Relaxed structures: GeO2

The amount of Al in GeO2 was varied, by putting it in place of one Ge atom in cells of 27 and 18 atoms. In each cell the atoms and the lattice relaxed.

Al substituting for Ge in GeO2 (P3221), 11.1% Al, spin-polarized, relaxed in PBEsol (GPAW):
27
Lattice="-2.5669 -4.35 5.714 5.0127 0.0293 5.6828 -2.505 4.3013 5.704" pbc="T T T"
Ge 2.256 0.023 3.78
O 1.214 1.379 4.241
O 3.203 -0.351 5.234
O -1.794 -0.376 5.257
Ge -1.153 -1.966 5.722
O 0.533 -1.699 6.201
O -1.991 2.599 6.182
O -2.007 -2.697 7.065
O 0.528 1.668 7.078
Ge 1.354 -2.389 7.615
Ge -1.143 1.931 7.589
O -1.735 0.348 8.112
O 3.263 0.378 8.139
O -3.829 -1.337 8.965
O 1.16 -1.335 9.029
O -1.318 3.007 8.99
Ge -2.801 -0.009 9.486
Ge 2.23 -0.001 9.504
O -3.82 1.364 9.943
O 1.149 1.323 9.982
O -1.864 -0.382 10.95
Ge -1.197 -1.957 11.407
Ge 1.334 2.364 11.403
O 0.468 -1.735 11.928
O 0.528 1.657 12.817
Al 1.349 -2.435 13.294
O -1.759 0.325 13.816

Al substituting for Ge in GeO2 (P3221), 16.7% Al, spin-polarized, relaxed in PBEsol (GPAW):
18
Lattice="5.0459 0.0459 -0.0345 -2.4832 4.3009 0 -0.0786 -0.0454 11.4314" pbc="T T T"
Ge 1.406 2.402 -0.018
O 3.067 2.644 0.523
O 0.539 1.633 1.297
Al -1.094 1.865 1.905
O 3.335 0.381 2.479
O -1.287 2.998 3.253
Ge 2.236 0.014 3.794
O 1.173 1.361 4.254
O 0.658 3.932 5.281
Ge 1.335 2.355 5.712
O 3.021 2.611 6.187
O 0.508 1.625 7.102
Ge -1.164 1.894 7.621
O 3.28 0.358 8.106
O -1.314 2.976 9.021
Ge 2.234 0.006 9.496
O 1.207 1.382 9.927
O 0.693 3.951 10.953
